Crystal record: Pt4P2O9 (Pnma)

Pt4P2O9 was derived from Ni4P2O9 (Pnma) by replacing Ni by Pt.

How was it computed?
The geometry is from r2SCAN (our DFT code, 500 eV cutoff) under symmetry constraints. Single-point runs followed with the hybrid HSE06 (VASP). Values from PBEsol (our DFT code) follow a separate relaxation.

Computing times, on virtual CPUs of a shared AMD EPYC server
Method | k-points | One run
r2SCAN (our DFT code) | 4×5×3 | 3 min on 6 CPUs
PBEsol (our DFT code) | 4×5×3 | 2.7 min on 4 CPUs
TM (VASP) | 4×5×3 | not given
r2SCAN+rVV10 (our DFT code) | 4×5×3 | 58 s on 16 CPUs
HSE06 (VASP) | 2×3×2 | not given
One run is the wall time to compute the 60-atom cell from scratch, at fixed geometry with those k-points, plus any analysis of its bands, orbitals and charges, which differs between methods.

An atom moved by 1.4 Å as the cell relaxed, so its bonds may not be those that it was built with. Spin-orbit coupling is left out of the properties listed below, though the crystal holds Pt. The formation energy's elemental references include orthorhombic P.

What does the calculation predict?
Property | r2SCAN | HSE06 | PBEsol
Band gap (eV) | 0.35 | 1.39 | 0.00
Formation energy (eV/atom) | −1.081 | n/a | −0.962
Volume per atom (Å³) | 12.58 | n/a | 12.40
Harmonic-mean electron mass (m_e) | 0.817 | n/a | n/a

In r2SCAN the valence edge is mainly Pt d; the conduction edge is mainly Pt d.

What is known of its stability?
At 0 K, r2SCAN finds a vibration that is very soft or unstable.

Where are the atoms?
data_Pt4P2O9
_symmetry_space_group_name_H-M 'Pnma'
_symmetry_Int_Tables_number 62
_cell_length_a 7.868
_cell_length_b 6.453
_cell_length_c 14.86
_cell_angle_alpha 90
_cell_angle_beta 90
_cell_angle_gamma 90
loop_
_atom_site_label
_atom_site_fract_x
_atom_site_fract_y
_atom_site_fract_z
O1 0.0862 0.5531 0.3167
O2 0.1632 0.75 0.4622
O3 0.3922 0.25 0.2513
O4 0.0812 0.0646 0.1292
O5 0.3051 0.25 0.4142
O6 0.1573 0.25 0.8195
O7 0.1913 0.25 0.5848
P1 0.4552 0.25 0.3531
P2 0.1644 0.75 0.3591
Pt1 0.059 0.75 0.1191
Pt2 0.0542 0.25 0.4674
Pt3 0.3493 0.0129 0.1598